Relaxed structures: Bi2InSbS2Te4

One point defect at a time was put into a sheet of Bi2InSbS2Te4: Bi-on-S antisite (next to 3 Bi, 2 In and 1 Sb); Bi-on-Te antisite (site 4 of 4). The perfect cell has 20 atoms. Its lattice was held, and the atoms relaxed.

A sheet of Bi2InSbS2Te4, relaxed in r2SCAN:
20
Lattice="0 -8.3841 0 7.3977 4.1921 0 0 0 19.8606" pbc="T T F"
Te 2.48 -4.192 6.496
Te 6.197 -2.096 6.523
Te 2.48 0 6.496
Te 6.197 2.096 6.523
Sb 4.856 -4.192 8.061
Sb 4.856 0 8.061
In 1.288 -6.288 8.201
In 1.288 -2.096 8.201
S 0.248 -4.192 9.733
S 0.248 0 9.733
S 3.446 -6.288 9.785
S 3.446 -2.096 9.785
Bi 2.426 -4.192 11.493
Bi 2.426 0 11.493
Bi 6.204 -2.096 11.623
Bi 6.204 2.096 11.623
Te 4.965 -4.192 13.335
Te 4.965 0 13.335
Te 1.18 -6.288 13.359
Te 1.18 -2.096 13.359

A sheet of Bi2InSbS2Te4, relaxed in PBEsol:
20
Lattice="0 -8.2958 0 7.2439 4.1479 0 0 0 19.8606" pbc="T T F"
Te 2.418 -4.148 6.526
Te 6.053 -2.074 6.536
Te 2.418 0 6.526
Te 6.053 2.074 6.536
Sb 4.773 -4.148 8.134
Sb 4.773 0 8.134
In 1.246 -6.222 8.189
In 1.246 -2.074 8.189
S 0.182 -4.148 9.744
S 0.182 0 9.744
S 3.434 -6.222 9.793
S 3.434 -2.074 9.793
Bi 2.394 -4.148 11.505
Bi 6.067 -2.074 11.534
Bi 2.394 0 11.505
Bi 6.067 2.074 11.534
Te 1.161 -6.222 13.344
Te 4.87 -4.148 13.305
Te 1.161 -2.074 13.344
Te 4.87 0 13.305

A neutral Bi-on-S antisite (next to 3 Bi, 2 In and 1 Sb) in a sheet of Bi2InSbS2Te4, 20-atom cell, spin-polarized, relaxed in r2SCAN:
20
Lattice="0 -8.3841 0 7.3977 4.1921 0 0 0 19.8606" pbc="T T F"
Te 2.479 -4.192 6.388
Te 6.155 -2.071 6.374
Te 2.5 0 6.41
Te 6.155 2.071 6.374
Sb 4.891 0 7.92
In 1.298 -6.187 8.072
Sb 4.886 -4.192 8.059
In 1.298 -2.197 8.072
S 3.577 -6.145 9.732
S 0.268 -4.192 9.67
S 3.577 -2.239 9.732
Bi 0.127 0 9.723
Bi 2.441 -4.192 11.348
Bi 6.126 -2.106 11.761
Bi 6.126 2.106 11.761
Bi 2.478 0 11.868
Te 1.179 -6.239 13.434
Te 4.882 -4.192 13.425
Te 1.179 -2.145 13.434
Te 4.958 0 13.664

A neutral Bi-on-S antisite (next to 3 Bi, 2 In and 1 Sb) in a sheet of Bi2InSbS2Te4, 20-atom cell, spin-polarized, relaxed in PBEsol (doubtful):
20
Lattice="0 -8.2958 0 7.2439 4.1479 0 0 0 19.8606" pbc="T T F"
Te 5.778 -2.042 6.34
Te 5.778 2.042 6.34
Te 2.377 0 6.434
Te 2.405 -4.148 6.496
In 0.952 -6.109 7.874
In 0.952 -2.187 7.874
Sb 4.661 0 8.133
Sb 4.779 -4.148 8.202
S 0.118 -4.148 9.696
Bi 0.33 0 9.708
S 3.715 -2.104 9.884
S 3.715 2.104 9.884
Bi 2.423 -4.148 11.445
Bi 6.055 -2.075 11.638
Bi 6.055 2.075 11.638
Bi 2.609 0 11.826
Te 1.287 -6.174 13.421
Te 4.82 -4.148 13.375
Te 1.287 -2.122 13.421
Te 5.097 0 13.589

A neutral Bi-on-Te antisite (site 4 of 4) in a sheet of Bi2InSbS2Te4, 20-atom cell, spin-polarized, relaxed in r2SCAN:
20
Lattice="0 -8.3841 0 7.3977 4.1921 0 0 0 19.8606" pbc="T T F"
Te 2.468 -4.211 6.482
Te 6.154 -2.096 6.516
Te 2.468 0.019 6.482
Te 6.192 2.096 6.533
Sb 4.829 -4.175 8.065
Sb 4.829 -0.017 8.065
In 1.255 -6.288 8.2
In 1.269 -2.096 8.18
S 0.255 -4.215 9.721
S 3.406 -2.096 9.714
S 0.255 0.023 9.721
S 3.455 -6.288 9.801
Bi 2.45 -4.261 11.492
Bi 2.45 0.069 11.492
Bi 6.263 -2.096 11.611
Bi 6.247 2.096 11.62
Te 4.977 -4.196 13.303
Te 4.977 0.004 13.303
Te 1.219 -2.096 13.359
Bi 1.163 -6.288 13.559

A neutral Bi-on-Te antisite (site 4 of 4) in a sheet of Bi2InSbS2Te4, 20-atom cell, spin-polarized, relaxed in PBEsol (doubtful):
20
Lattice="0 -8.2958 0 7.2439 4.1479 0 0 0 19.8606" pbc="T T F"
Te 2.422 -4.169 6.506
Te 6.036 -2.074 6.516
Te 2.422 0.021 6.506
Te 6.061 2.074 6.556
Sb 4.765 -4.128 8.136
Sb 4.765 -0.02 8.136
In 1.222 -6.222 8.183
In 1.247 -2.074 8.175
S 0.188 -4.172 9.731
S 3.354 -2.074 9.741
S 0.188 0.024 9.731
S 3.45 -6.222 9.784
Bi 2.409 -4.225 11.498
Bi 6.126 -2.074 11.512
Bi 2.409 0.077 11.498
Bi 6.109 2.074 11.543
Te 4.872 -4.146 13.279
Te 4.872 -0.002 13.279
Te 1.184 -2.074 13.371
Bi 1.093 -6.222 13.538
